Crystal record: Rb3AlGa2O6 (C2/m)

Rb3AlGa2O6 was built from NaGaO2 (R-3m) by replacing 33.3% of the Ga by Al in an ordered pattern, then replacing Na by Rb.

How was it computed?
We optimised the atoms and lattice with plane-wave PBEsol, keeping the symmetry. For comparison we relaxed it with the hybrid HSE06 and the machine-learned potential MACE-MPA-0.

Computing times, on virtual CPUs of a shared Intel Xeon server
Method | k-points | One run
PBEsol | 6×6×5 | 1.7 min on 1 CPU
r2SCAN | 6×6×5 | 3.8 min on 1 CPU
HSE06 | 3×3×3 | 2.2 min on 1 CPU
CAM-B3LYP | 3×3×3 | 2.4 min on 1 CPU
MACE-MPA-0 | n/a | under 1 s on 1 CPU
One run is the wall time to compute the 12-atom cell from scratch, at fixed geometry with those k-points, plus any analysis of its bands, orbitals and charges, which differs between methods. Semilocal runs correct the energies, forces and stresses of HSE06 and CAM-B3LYP for a coarse k-mesh, and a single run's time leaves them out.

The HSE06 k-mesh is coarse, which can put its gap about 0.05 eV off.

Where are the atoms?
data_Rb3AlGa2O6
_symmetry_space_group_name_H-M 'C2/m'
_symmetry_Int_Tables_number 12
_cell_length_a 5.312
_cell_length_b 9.202
_cell_length_c 6.474
_cell_angle_alpha 90
_cell_angle_beta 105.86
_cell_angle_gamma 90
loop_
_atom_site_label
_atom_site_fract_x
_atom_site_fract_y
_atom_site_fract_z
O1 0.2842 0.3382 0.3387
O2 0.2699 0 0.3381
Rb1 0 0.1675 0
Rb2 0 0.5 0
Al1 0 0 0.5
Ga1 0 0.3334 0.5

What does the calculation predict?
Band gap (eV): PBEsol gives 3.32, HSE06 gives 5.11
Formation energy (eV/atom): PBEsol gives −1.866, HSE06 gives −1.805, MACE-MPA-0 gives −1.885
Volume per atom (Å³): PBEsol gives 12.68, HSE06 gives 12.74, MACE-MPA-0 gives 13.31
Mean static permittivity: PBEsol gives 13.0
Bulk modulus (GPa): PBEsol gives 119, MACE-MPA-0 gives 102
Harmonic-mean electron mass (m_e): PBEsol gives 0.306, HSE06 gives 0.320

In PBEsol the gap is direct; the valence edge is mainly O p; the conduction edge is mainly Rb s and O s. CAM-B3LYP typically makes a semiconductor's gap 2.5 eV too wide. The hybrid CAM-B3LYP in a DFT program disagrees on the band gap, giving 8.24 eV.

What is known of its stability?
At 0 K, PBEsol finds no imaginary vibration at the zone centre.